Crystal record: Ba3VO6 (Cmc21)

The starting structure is a calculated one from the Alexandria database (agm006033746).

Our DFT code relaxed the cell in r2SCAN, with our DFT code's soft PAW datasets, plane waves to 500 eV, Gaussian smearing of 0.02 eV.

Computing times, on virtual CPUs of a shared AMD EPYC server
Method | k-points | One run
r2SCAN (our DFT code) | 3×3×4 | 68 s on 4 CPUs
r2SCAN (VASP) | 3×3×4 | not given
r2SCAN+D3(BJ) (our DFT code) | 3×3×4 | 79 s on 2 CPUs
HSEsol (VASP) | 2×2×2 | not given
HSE06 (VASP) | 2×2×2 | not given
One run is the wall time to compute the 20-atom cell from scratch, at fixed geometry with those k-points, plus any analysis of its bands, orbitals and charges, which differs between methods.

r2SCAN often misses the gap of magnetic compounds like this one. The spins were started parallel, and another order may lie lower.

data_Ba3VO6
_symmetry_space_group_name_H-M 'Cmc21'
_symmetry_Int_Tables_number 36
_cell_length_a 10.445
_cell_length_b 13.123
_cell_length_c 5.766
_cell_angle_alpha 90
_cell_angle_beta 90
_cell_angle_gamma 90
loop_
_atom_site_label
_atom_site_fract_x
_atom_site_fract_y
_atom_site_fract_z
O1 0 0.7048 0.2742
O2 0 0.4286 0.169
O3 0.1317 0.2476 0.1933
O4 0.1612 0.0073 0.7694
V1 0 0.3051 0.0725
Ba1 0 0.1078 0.5034
Ba2 0.306 0.1095 0.0314

Ba has 7 O at 2.52 to 3.22 Å; V has 4 O at 1.71 to 1.72 Å.

Property | r2SCAN
Formation energy (eV/atom) | −2.808

r2SCAN-L in the program VASP has no result, as it failed a test of convergence. The hybrid HSE06 in our DFT code has no result, as its electronic state failed the program's own checks.

At 0 K, PBEsol in our DFT code finds it unstable against strain.